Orthorhombic Lu2SSe2 from first principles

This crystal was modelled from Sc2SSe2 (Immm) by replacing Sc by Lu.

How was it computed?
We optimised the atoms and lattice with plane-wave r2SCAN in VASP, keeping the symmetry. We then ran the hybrid HSE06 (VASP) on the result. For comparison we relaxed it with PBEsol (VASP).

Computing times, on virtual CPUs of a shared Intel Xeon server
Method | k-points | One run
r2SCAN (VASP) | 9×9×9 | not given
r2SCAN (GPAW) | 9×9×9 | 9.6 min on 8 CPUs
PBEsol (VASP) | 9×9×9 | not given
SCAN (VASP) | 9×9×9 | not given
TASK (VASP) | 9×9×9 | not given
r2SCAN0 (VASP) | 5×5×5 | not given
HSE06 (VASP) | 5×5×5 | not given
One run is the wall time to compute the 5-atom cell from scratch, at fixed geometry with those k-points, plus any analysis of its bands, orbitals and charges, which differs between methods.

The formation energy's elemental references include the S8 molecule.

Where are the atoms?
The crystal is orthorhombic (Immm). Its primitive cell in JSON:
{"lattice_angstrom": [[-3.8893, 0.0, 0.0], [0.0, 5.5672, 0.0], [1.9447, -2.7836, -6.0077]], "species": ["S", "Lu", "Lu", "Se", "Se"], "fractional": [[0.5, 0.0, 0.0], [0.8435, 0.8435, 0.6869], [0.1565, 0.1565, 0.3131], [0.1778, 0.6778, 0.3557], [0.8222, 0.3222, 0.6443]]}

Lu has 2 S at 2.71 and 4 Se at 2.78 to 2.80 Å.

What does the calculation predict?
Property | r2SCAN | HSE06 | PBEsol
Band gap (eV) | 1.32 | 1.79 | 0.68
Formation energy (eV/atom) | −2.153 | n/a | −1.856
Volume per atom (Å³) | 26.02 | n/a | 25.04
Harmonic-mean electron mass (m_e) | 0.384 | n/a | 0.328
Harmonic-mean hole mass (m_e) | 0.38 | n/a | 0.33

In r2SCAN the gap is indirect; the valence edge is mainly Se p; the conduction edge is mainly Lu d. r2SCAN0 typically makes a semiconductor's gap 0.7 eV too wide. The hybrid r2SCAN0 in the program VASP disagrees on the band gap, giving 2.72 eV.

What is known of its stability?
At 0 K, the machine-learned potential PET-OMat-S finds no imaginary vibration in a supercell of 80 atoms.